Relaxed structures: Ag2LiCl2Br

Biaxial strain was applied to Ag2LiCl2Br in the (0001) plane. Positive strain is tensile. The atoms and the rest of the lattice relaxed, so that the only stress is the imposed one.

Ag2LiCl2Br (P3m1), -1.5% biaxial strain in the (0001) plane, relaxed in PBEsol (VASP):
{"group": "P3m1", "cell": {"a": 3.789, "c": 9.588}, "sites": [["Ag", "1a", 0, 0, 0.0024], ["Ag", "1c", "2/3", "1/3", 0.3397], ["Br", "1c", "2/3", "1/3", 0.8199], ["Cl", "1a", 0, 0, 0.5115], ["Cl", "1b", "1/3", "2/3", 0.1741], ["Li", "1b", "1/3", "2/3", 0.6523]]}

Ag2LiCl2Br (P3m1), +1.5% biaxial strain in the (0001) plane, relaxed in PBEsol (VASP):
{"group": "P3m1", "cell": {"a": 3.904, "c": 9.215}, "sites": [["Ag", "1a", 0, 0, 0.0038], ["Ag", "1c", "2/3", "1/3", 0.3383], ["Br", "1c", "2/3", "1/3", 0.823], ["Cl", "1a", 0, 0, 0.5087], ["Cl", "1b", "1/3", "2/3", 0.1749], ["Li", "1b", "1/3", "2/3", 0.6513]]}

Ag2LiCl2Br (P3m1), +3% biaxial strain in the (0001) plane, relaxed in PBEsol (VASP):
{"group": "P3m1", "cell": {"a": 3.962, "c": 9.027}, "sites": [["Ag", "1a", 0, 0, 0.0046], ["Ag", "1c", "2/3", "1/3", 0.3373], ["Br", "1c", "2/3", "1/3", 0.8247], ["Cl", "1a", 0, 0, 0.5073], ["Cl", "1b", "1/3", "2/3", 0.1753], ["Li", "1b", "1/3", "2/3", 0.6508]]}

Ag2LiCl2Br (P3m1), +3% biaxial strain in the (0001) plane, other dimensions held, relaxed in PBEsol (VASP):
{"group": "P3m1", "cell": {"a": 3.962, "c": 9.402}, "sites": [["Ag", "1a", 0, 0, 0.0041], ["Ag", "1c", "2/3", "1/3", 0.3357], ["Br", "1c", "2/3", "1/3", 0.8273], ["Cl", "1a", 0, 0, 0.5068], ["Cl", "1b", "1/3", "2/3", 0.1757], ["Li", "1b", "1/3", "2/3", 0.6504]]}
